Relaxed structures: BaLaZn2Si2

The amount of Rb in BaLaZn2Si2 was varied, by putting it in place of one Ba atom in cells of 54 and 24 atoms. In each cell the atoms and the lattice relaxed.

BaLaZn2Si2 (P-3m1), relaxed in LDA (GPAW):
{"group": "P-3m1", "cell": {"a": 4.195, "c": 9.094}, "sites": [["Ba", "1a", 0, 0, 0], ["La", "1b", 0, 0, 0.5], ["Si", "2d", "1/3", "2/3", 0.2742], ["Zn", "2d", "1/3", "2/3", 0.726]]}

BaLaZn2Si2 (P-3m1), relaxed in HSE06 (our DFT code):
{"group": "P-3m1", "cell": {"a": 4.301, "c": 9.277}, "sites": [["Ba", "1a", 0, 0, 0], ["La", "1b", 0, 0, 0.5], ["Si", "2d", "1/3", "2/3", 0.2729], ["Zn", "2d", "1/3", "2/3", 0.7241]]}

BaLaZn2Si2 (P-3m1), relaxed in HISS (our DFT code):
{"group": "P-3m1", "cell": {"a": 4.287, "c": 9.291}, "sites": [["Ba", "1a", 0, 0, 0], ["La", "1b", 0, 0, 0.5], ["Si", "2d", "1/3", "2/3", 0.2724], ["Zn", "2d", "1/3", "2/3", 0.7247]]}

Rb substituting for Ba in BaLaZn2Si2 (P-3m1), 11.1% Rb, relaxed in r2SCAN (our DFT code):
{"group": "R-3m", "cell": {"a": 12.81, "c": 28.121}, "sites": [["Ba", "6c", 0, 0, 0.333], ["Ba", "18f", 0, 0.3294, 0], ["La", "3b", 0, 0, 0.5], ["La", "6c", 0, 0, 0.1669], ["La", "18g", 0, 0.3329, 0.5], ["Rb", "3a", 0, 0, 0], ["Si", "18h", 0.1096, 0.5548, 0.5731], ["Si", "18h", 0.1107, 0.5553, 0.9103], ["Si", "18h", 0.111, 0.2221, 0.5764], ["Zn", "18h", 0.1108, 0.2216, 0.093], ["Zn", "18h", 0.111, 0.5555, 0.0908], ["Zn", "18h", 0.111, 0.222, 0.7583]]}

Rb substituting for Ba in BaLaZn2Si2 (P-3m1), 11.1% Rb, relaxed in PBEsol (our DFT code):
{"group": "R-3m", "cell": {"a": 12.715, "c": 27.522}, "sites": [["Ba", "6c", 0, 0, 0.3329], ["Ba", "18f", 0, 0.3295, 0], ["La", "3b", 0, 0, 0.5], ["La", "6c", 0, 0, 0.167], ["La", "18g", 0, 0.3324, 0.5], ["Rb", "3a", 0, 0, 0], ["Si", "18h", 0.1096, 0.5548, 0.5722], ["Si", "18h", 0.1106, 0.5553, 0.9098], ["Si", "18h", 0.111, 0.222, 0.5759], ["Zn", "18h", 0.1108, 0.2216, 0.0932], ["Zn", "18h", 0.111, 0.222, 0.7584], ["Zn", "18h", 0.1111, 0.5555, 0.0907]]}

Rb substituting for Ba in BaLaZn2Si2 (P-3m1), 11.1% Rb, relaxed in r2SCAN+SOC (our DFT code):
{"group": "R-3m", "cell": {"a": 12.808, "c": 28.119}, "sites": [["Ba", "6c", 0, 0, 0.333], ["Ba", "18f", 0, 0.3294, 0], ["La", "3b", 0, 0, 0.5], ["La", "6c", 0, 0, 0.1669], ["La", "18g", 0, 0.333, 0.5], ["Rb", "3a", 0, 0, 0], ["Si", "18h", 0.1096, 0.5548, 0.5731], ["Si", "18h", 0.1107, 0.5553, 0.9103], ["Si", "18h", 0.111, 0.2221, 0.5764], ["Zn", "18h", 0.1108, 0.2216, 0.0929], ["Zn", "18h", 0.111, 0.5555, 0.0908], ["Zn", "18h", 0.111, 0.222, 0.7582]]}

Rb substituting for Ba in BaLaZn2Si2 (P-3m1), 11.1% Rb, relaxed in HSE06 (our DFT code):
{"group": "R-3m", "cell": {"a": 12.905, "c": 27.907}, "sites": [["Ba", "6c", 0, 0, 0.3329], ["Ba", "18f", 0, 0.3298, 0], ["La", "3b", 0, 0, 0.5], ["La", "6c", 0, 0, 0.1668], ["La", "18g", 0, 0.3329, 0.5], ["Rb", "3a", 0, 0, 0], ["Si", "18h", 0.1093, 0.5546, 0.5725], ["Si", "18h", 0.1107, 0.5554, 0.91], ["Si", "18h", 0.1111, 0.2221, 0.576], ["Zn", "18h", 0.1107, 0.2214, 0.0934], ["Zn", "18h", 0.1109, 0.5555, 0.0913], ["Zn", "18h", 0.111, 0.2219, 0.759]]}

Rb substituting for Ba in BaLaZn2Si2 (P-3m1), 11.1% Rb, relaxed in HISS (our DFT code):
{"group": "R-3m", "cell": {"a": 12.86, "c": 27.956}, "sites": [["Ba", "6c", 0, 0, 0.3329], ["Ba", "18f", 0, 0.3297, 0], ["La", "3b", 0, 0, 0.5], ["La", "6c", 0, 0, 0.1668], ["La", "18g", 0, 0.333, 0.5], ["Rb", "3a", 0, 0, 0], ["Si", "18h", 0.1094, 0.5547, 0.5728], ["Si", "18h", 0.1107, 0.5554, 0.9101], ["Si", "18h", 0.1111, 0.2221, 0.5762], ["Zn", "18h", 0.1107, 0.2214, 0.0931], ["Zn", "18h", 0.1109, 0.5555, 0.0911], ["Zn", "18h", 0.111, 0.222, 0.7587]]}

Rb substituting for Ba in BaLaZn2Si2 (P-3m1), 25% Rb, relaxed in r2SCAN (our DFT code):
{"group": "P-3m1", "cell": {"a": 8.539, "c": 9.416}, "sites": [["Ba", "3e", 0, 0.5, 0], ["La", "1b", 0, 0, 0.5], ["La", "3f", 0, 0.5, 0.5], ["Rb", "1a", 0, 0, 0], ["Si", "2d", "1/3", "2/3", 0.7318], ["Si", "6i", 0.1679, 0.3357, 0.2782], ["Zn", "2d", "1/3", "2/3", 0.2756], ["Zn", "6i", 0.1663, 0.3325, 0.723]]}

Rb substituting for Ba in BaLaZn2Si2 (P-3m1), 25% Rb, relaxed in PBEsol (our DFT code):
{"group": "P-3m1", "cell": {"a": 8.479, "c": 9.217}, "sites": [["Ba", "3e", 0, 0.5, 0], ["La", "1b", 0, 0, 0.5], ["La", "3f", 0, 0.5, 0.5], ["Rb", "1a", 0, 0, 0], ["Si", "2d", "1/3", "2/3", 0.7303], ["Si", "6i", 0.1679, 0.3358, 0.2804], ["Zn", "2d", "1/3", "2/3", 0.2753], ["Zn", "6i", 0.1664, 0.3328, 0.722]]}

Rb substituting for Ba in BaLaZn2Si2 (P-3m1), 25% Rb, relaxed in r2SCAN+SOC (our DFT code):
{"group": "P-3m1", "cell": {"a": 8.538, "c": 9.415}, "sites": [["Ba", "3e", 0, 0.5, 0], ["La", "1b", 0, 0, 0.5], ["La", "3f", 0, 0.5, 0.5], ["Rb", "1a", 0, 0, 0], ["Si", "2d", "1/3", "2/3", 0.7318], ["Si", "6i", 0.1679, 0.3357, 0.2783], ["Zn", "2d", "1/3", "2/3", 0.2754], ["Zn", "6i", 0.1663, 0.3326, 0.723]]}

Rb substituting for Ba in BaLaZn2Si2 (P-3m1), 25% Rb, relaxed in HSE06 (our DFT code):
{"group": "P-3m1", "cell": {"a": 8.605, "c": 9.346}, "sites": [["Ba", "3e", 0, 0.5, 0], ["La", "1b", 0, 0, 0.5], ["La", "3f", 0, 0.5, 0.5], ["Rb", "1a", 0, 0, 0], ["Si", "2d", "1/3", "2/3", 0.7313], ["Si", "6i", 0.1681, 0.3361, 0.2803], ["Zn", "2d", "1/3", "2/3", 0.2768], ["Zn", "6i", 0.1662, 0.3323, 0.7215]]}

Rb substituting for Ba in BaLaZn2Si2 (P-3m1), 25% Rb, relaxed in HISS (our DFT code):
{"group": "P-3m1", "cell": {"a": 8.575, "c": 9.358}, "sites": [["Ba", "3e", 0, 0.5, 0], ["La", "1b", 0, 0, 0.5], ["La", "3f", 0, 0.5, 0.5], ["Rb", "1a", 0, 0, 0], ["Si", "2d", "1/3", "2/3", 0.7314], ["Si", "6i", 0.168, 0.336, 0.2795], ["Zn", "2d", "1/3", "2/3", 0.2766], ["Zn", "6i", 0.1661, 0.3323, 0.7223]]}
